Relaxed structures: NaO2Cl

A uniaxial stress strained NaO2Cl along [001]. Positive strain is tensile. The atoms and the rest of the lattice relaxed, so that the only stress is the imposed one.

NaO2Cl (C2/c), relaxed in r2SCAN (our DFT code):
{"group": "C2/c", "cell": {"a": 6.516, "b": 6.385, "c": 6.431, "beta": 118.31}, "sites": [["Cl", "4e", 0, 0.3509, 0.25], ["Na", "4e", 0, 0.1295, 0.75], ["O", "8f", 0.136, 0.2068, 0.1583]]}

NaO2Cl (C2/c), relaxed in LDA (CP2K):
{"group": "C2/c", "cell": {"a": 6.417, "b": 6.179, "c": 6.313, "beta": 119.03}, "sites": [["Cl", "4e", 0, 0.3601, 0.25], ["Na", "4e", 0, 0.1257, 0.75], ["O", "8f", 0.1394, 0.2105, 0.1579]]}

NaO2Cl (C2/c), -0.5% uniaxial strain along [001], relaxed in r2SCAN (our DFT code):
{"group": "C2/c", "cell": {"a": 6.525, "b": 6.385, "c": 6.398, "beta": 118.15}, "sites": [["Cl", "4e", 0, 0.3513, 0.25], ["Na", "4e", 0, 0.1292, 0.75], ["O", "8f", 0.1368, 0.2071, 0.1588]]}

NaO2Cl (C2/c), -0.5% uniaxial strain along [001], relaxed in PBEsol (our DFT code):
{"group": "C2/c", "cell": {"a": 6.533, "b": 6.45, "c": 6.414, "beta": 117.31}, "sites": [["Cl", "4e", 0, 0.3467, 0.25], ["Na", "4e", 0, 0.1318, 0.75], ["O", "8f", 0.1382, 0.2043, 0.1586]]}

NaO2Cl (C2/c), -0.5% uniaxial strain along [001], relaxed in r2SCAN+D3(BJ) (our DFT code):
{"group": "C2/c", "cell": {"a": 6.495, "b": 6.297, "c": 6.357, "beta": 118.78}, "sites": [["Cl", "4e", 0, 0.3564, 0.25], ["Na", "4e", 0, 0.1268, 0.75], ["O", "8f", 0.1369, 0.2099, 0.159]]}

NaO2Cl (C2/c), -0.5% uniaxial strain along [001], relaxed in LDA (CP2K):
{"group": "C2/c", "cell": {"a": 6.42, "b": 6.186, "c": 6.279, "beta": 119.04}, "sites": [["Cl", "4e", 0, 0.3622, 0.25], ["Na", "4e", 0, 0.1218, 0.75], ["O", "8f", 0.1398, 0.2127, 0.1581]]}

NaO2Cl (C2/c), +0.5% uniaxial strain along [001], relaxed in r2SCAN (our DFT code):
{"group": "C2/c", "cell": {"a": 6.509, "b": 6.384, "c": 6.463, "beta": 118.45}, "sites": [["Cl", "4e", 0, 0.3506, 0.25], ["Na", "4e", 0, 0.1297, 0.75], ["O", "8f", 0.1353, 0.2065, 0.1578]]}

NaO2Cl (C2/c), +0.5% uniaxial strain along [001], relaxed in PBEsol (our DFT code):
{"group": "C2/c", "cell": {"a": 6.514, "b": 6.449, "c": 6.479, "beta": 117.59}, "sites": [["Cl", "4e", 0, 0.346, 0.25], ["Na", "4e", 0, 0.1323, 0.75], ["O", "8f", 0.1367, 0.2036, 0.1576]]}

NaO2Cl (C2/c), +0.5% uniaxial strain along [001], relaxed in r2SCAN+D3(BJ) (our DFT code):
{"group": "C2/c", "cell": {"a": 6.48, "b": 6.294, "c": 6.422, "beta": 119.09}, "sites": [["Cl", "4e", 0, 0.3557, 0.25], ["Na", "4e", 0, 0.1274, 0.75], ["O", "8f", 0.1353, 0.2093, 0.1579]]}

NaO2Cl (C2/c), +0.5% uniaxial strain along [001], relaxed in LDA (CP2K):
{"group": "C2/c", "cell": {"a": 6.409, "b": 6.177, "c": 6.343, "beta": 119.18}, "sites": [["Cl", "4e", 0, 0.36, 0.75], ["Na", "4e", 0, 0.1259, 0.25], ["O", "8f", 0.1384, 0.2105, 0.657]]}

NaO2Cl (C2/c), +1% uniaxial strain along [001], relaxed in r2SCAN (our DFT code):
{"group": "C2/c", "cell": {"a": 6.501, "b": 6.383, "c": 6.495, "beta": 118.59}, "sites": [["Cl", "4e", 0, 0.3504, 0.25], ["Na", "4e", 0, 0.1299, 0.75], ["O", "8f", 0.1346, 0.2063, 0.1574]]}

NaO2Cl (C2/c), +1% uniaxial strain along [001], relaxed in PBEsol (our DFT code):
{"group": "C2/c", "cell": {"a": 6.506, "b": 6.448, "c": 6.512, "beta": 117.72}, "sites": [["Cl", "4e", 0, 0.3457, 0.25], ["Na", "4e", 0, 0.1325, 0.75], ["O", "8f", 0.1361, 0.2033, 0.1572]]}

NaO2Cl (C2/c), +1% uniaxial strain along [001], relaxed in r2SCAN+D3(BJ) (our DFT code):
{"group": "C2/c", "cell": {"a": 6.473, "b": 6.292, "c": 6.454, "beta": 119.24}, "sites": [["Cl", "4e", 0, 0.3555, 0.75], ["Na", "4e", 0, 0.1276, 0.25], ["O", "8f", 0.1345, 0.2091, 0.6574]]}

NaO2Cl (C2/c), +1% uniaxial strain along [001], relaxed in LDA (CP2K):
{"group": "C2/c", "cell": {"a": 6.402, "b": 6.175, "c": 6.374, "beta": 119.33}, "sites": [["Cl", "4e", 0, 0.3599, 0.75], ["Na", "4e", 0, 0.1262, 0.25], ["O", "8f", 0.1374, 0.2103, 0.6563]]}

NaO2Cl (C2/c), +1% uniaxial strain along [001], other dimensions held, relaxed in r2SCAN (our DFT code):
{"group": "C2/c", "cell": {"a": 6.531, "b": 6.385, "c": 6.495, "beta": 118.54}, "sites": [["Cl", "4e", 0, 0.3503, 0.25], ["Na", "4e", 0, 0.1305, 0.75], ["O", "8f", 0.1345, 0.2063, 0.1577]]}

NaO2Cl (C2/c), +1% uniaxial strain along [001], other dimensions held, relaxed in PBEsol (our DFT code):
{"group": "C2/c", "cell": {"a": 6.537, "b": 6.45, "c": 6.511, "beta": 117.69}, "sites": [["Cl", "4e", 0, 0.3457, 0.25], ["Na", "4e", 0, 0.1331, 0.75], ["O", "8f", 0.1359, 0.2035, 0.1575]]}

NaO2Cl (C2/c), +1% uniaxial strain along [001], other dimensions held, relaxed in r2SCAN+D3(BJ) (our DFT code):
{"group": "C2/c", "cell": {"a": 6.502, "b": 6.296, "c": 6.454, "beta": 119.17}, "sites": [["Cl", "4e", 0, 0.3554, 0.25], ["Na", "4e", 0, 0.1282, 0.75], ["O", "8f", 0.1344, 0.2091, 0.1577]]}

NaO2Cl (C2/c), +1% uniaxial strain along [001], other dimensions held, relaxed in LDA (CP2K):
{"group": "C2/c", "cell": {"a": 6.431, "b": 6.179, "c": 6.375, "beta": 119.28}, "sites": [["Cl", "4e", 0, 0.3595, 0.75], ["Na", "4e", 0, 0.127, 0.25], ["O", "8f", 0.1375, 0.2102, 0.6568]]}
